Relaxed structures: Au4In

One point defect at a time was put into Au4In: In vacancy; N interstitial; Kr interstitial. The perfect cell has 30 atoms. Its lattice was held, and the atoms relaxed.

A neutral In vacancy in Au4In (C2/m), 30-atom cell, relaxed in r2SCAN:
{"group": "C2/m", "cell": {"a": 9.361, "b": 12.453, "c": 9.361, "beta": 90.01}, "sites": [["Au", "4i", 0.0929, 0, 0.2903], ["Au", "4i", 0.1062, 0.5, 0.7963], ["Au", "4i", 0.2033, 0, 0.6094], ["Au", "4i", 0.2065, 0.5, 0.0908], ["Au", "8j", 0.0959, 0.3333, 0.2951], ["Au", "8j", 0.0995, 0.1631, 0.8043], ["Au", "8j", 0.1967, 0.1652, 0.0984], ["Au", "8j", 0.207, 0.3349, 0.598], ["In", "2d", 0, 0.5, 0.5], ["In", "4g", 0, 0.3324, 0], ["In", "4h", 0, 0.1661, 0.5]]}

A neutral In vacancy in Au4In (C2/m), 30-atom cell, relaxed in PBEsol:
{"group": "C2/m", "cell": {"a": 9.278, "b": 12.344, "c": 9.278, "beta": 90.01}, "sites": [["Au", "4i", 0.0949, 0, 0.2908], ["Au", "4i", 0.1042, 0.5, 0.7975], ["Au", "4i", 0.2026, 0, 0.6064], ["Au", "4i", 0.2073, 0.5, 0.0936], ["Au", "8j", 0.0984, 0.3333, 0.2956], ["Au", "8j", 0.0991, 0.1634, 0.8036], ["Au", "8j", 0.197, 0.1648, 0.0981], ["Au", "8j", 0.2053, 0.3342, 0.6002], ["In", "2d", 0, 0.5, 0.5], ["In", "4g", 0, 0.3326, 0], ["In", "4h", 0, 0.1661, 0.5]]}

A neutral N interstitial in Au4In (C2/m), 30-atom cell, relaxed in r2SCAN:
31
Lattice="6.1935 4.7243 0.0238 6.259 -4.6369 0.0577 0.0615 -0.0345 -9.361" pbc="T T T"
In 6.298 -4.559 -9.295
In 4.022 -0.07 -9.092
Au 4.159 2.825 -8.412
Au 6.23 -1.84 -8.343
Au 8.349 2.734 -8.296
Au 6.239 0.946 -7.449
Au 2.036 0.991 -7.417
Au 10.434 0.988 -7.364
Au 6.241 3.766 -6.611
Au 8.332 -0.828 -6.54
Au 4.19 -0.9 -6.424
Au 4.174 1.963 -5.662
Au 6.272 -2.747 -5.525
Au 8.332 1.933 -5.518
In 2.018 -0.013 -4.724
In 6.265 0.076 -4.63
In 10.425 0.054 -4.623
Au 8.333 -1.77 -3.78
Au 4.22 -1.901 -3.706
Au 6.201 2.816 -3.735
Au 3.974 0.988 -3.014
Au 6.248 -3.824 -2.744
Au 8.313 1.002 -2.721
Au 6.37 -1.162 -1.909
Au 2.135 -0.925 -1.923
Au 10.324 -0.863 -1.81
N 5.19 0.499 -1.36
Au 4.127 -2.77 -0.863
Au 8.363 -2.804 -0.834
Au 6.293 2.225 -0.841
In 8.235 0.032 0.037

A neutral N interstitial in Au4In (C2/m), 30-atom cell, relaxed in PBEsol:
31
Lattice="6.1391 4.6822 0.0236 6.204 -4.5955 0.0572 0.061 -0.0343 -9.2773" pbc="T T T"
In 6.248 -4.519 -9.211
In 3.989 -0.067 -9.003
Au 6.177 -1.827 -8.271
Au 4.138 2.8 -8.338
Au 8.267 2.724 -8.213
Au 6.185 0.944 -7.383
Au 2.016 0.986 -7.353
Au 10.333 0.984 -7.303
Au 8.255 -0.832 -6.49
Au 6.178 3.733 -6.536
Au 4.144 -0.907 -6.368
Au 4.129 1.936 -5.618
Au 6.207 -2.724 -5.483
Au 8.246 1.906 -5.466
In 1.999 -0.019 -4.68
In 6.202 0.068 -4.593
In 10.323 0.053 -4.582
Au 4.179 -1.88 -3.663
Au 8.252 -1.76 -3.746
Au 6.143 2.788 -3.693
Au 3.946 0.987 -2.983
Au 6.198 -3.782 -2.722
Au 8.239 0.995 -2.691
Au 6.315 -1.148 -1.884
Au 2.12 -0.906 -1.898
Au 10.246 -0.861 -1.805
N 5.152 0.496 -1.353
Au 4.096 -2.741 -0.861
Au 8.303 -2.768 -0.837
Au 6.251 2.194 -0.844
In 8.179 0.036 0.039

A neutral Kr interstitial in Au4In (C2/m), 30-atom cell, relaxed in r2SCAN:
31
Lattice="6.1935 4.7243 0.0238 6.259 -4.6369 0.0577 0.0615 -0.0345 -9.361" pbc="T T T"
In 6.026 -4.263 -8.782
Au 8.208 3.095 -8.736
Au 6.716 -1.643 -8.554
Au 4.263 2.786 -8.503
In 4.395 -0.303 -8.102
Au 6.556 1.167 -7.679
Au 2.091 1.113 -7.301
Au 10.123 1.678 -7.323
Au 8.543 -0.727 -6.755
Au 6.593 3.751 -6.493
Au 4.336 2.058 -5.878
Au 6.148 -2.533 -5.849
Au 3.392 -0.701 -5.636
Au 8.194 1.727 -5.329
In 10.522 0.086 -5.073
In 6.078 0.072 -4.953
In 1.188 0.401 -4.212
Au 8.168 -1.553 -4.129
Au 6.084 2.653 -3.793
Au 4.659 -1.921 -3.578
Au 3.711 0.966 -3.409
Au 8.604 0.831 -2.799
Au 11.366 0.338 -2.536
Au 2.257 -1.273 -2.357
Au 6.972 -2.515 -1.816
Au 9.552 -1.526 -1.72
Kr 5.855 0.272 -1.579
Au 6.069 3.014 -1.058
Au 4.287 -2.417 -0.777
Au 2.72 0.764 -0.631
In 8.632 0.325 0.012

A neutral Kr interstitial in Au4In (C2/m), 30-atom cell, relaxed in PBEsol:
31
Lattice="6.1391 4.6822 0.0236 6.204 -4.5955 0.0572 0.061 -0.0343 -9.2773" pbc="T T T"
In 5.984 -4.245 -8.786
Au 8.151 3.116 -8.586
Au 6.679 -1.663 -8.507
Au 4.182 2.762 -8.398
In 4.381 -0.296 -8.06
Au 6.494 1.186 -7.634
Au 10.057 1.61 -7.283
Au 2.065 1.093 -7.169
Au 8.443 -0.68 -6.716
Au 6.426 3.755 -6.455
Au 6.073 -2.466 -5.811
Au 4.297 2.037 -5.788
Au 3.444 -0.694 -5.596
Au 8.106 1.791 -5.334
In 10.402 0.117 -4.964
In 6.081 0.081 -4.87
In 1.185 0.371 -4.221
Au 8.172 -1.574 -4.145
Au 6.03 2.616 -3.721
Au 4.61 -1.943 -3.532
Au 3.681 0.903 -3.342
Au 8.52 0.828 -2.822
Au 11.324 0.314 -2.423
Au 2.213 -1.256 -2.297
Au 6.93 -2.432 -1.878
Au 9.505 -1.512 -1.722
Kr 5.775 0.225 -1.573
Au 6.025 2.857 -0.99
Au 4.235 -2.375 -0.768
Au 2.628 0.801 -0.595
In 8.525 0.341 -0.041
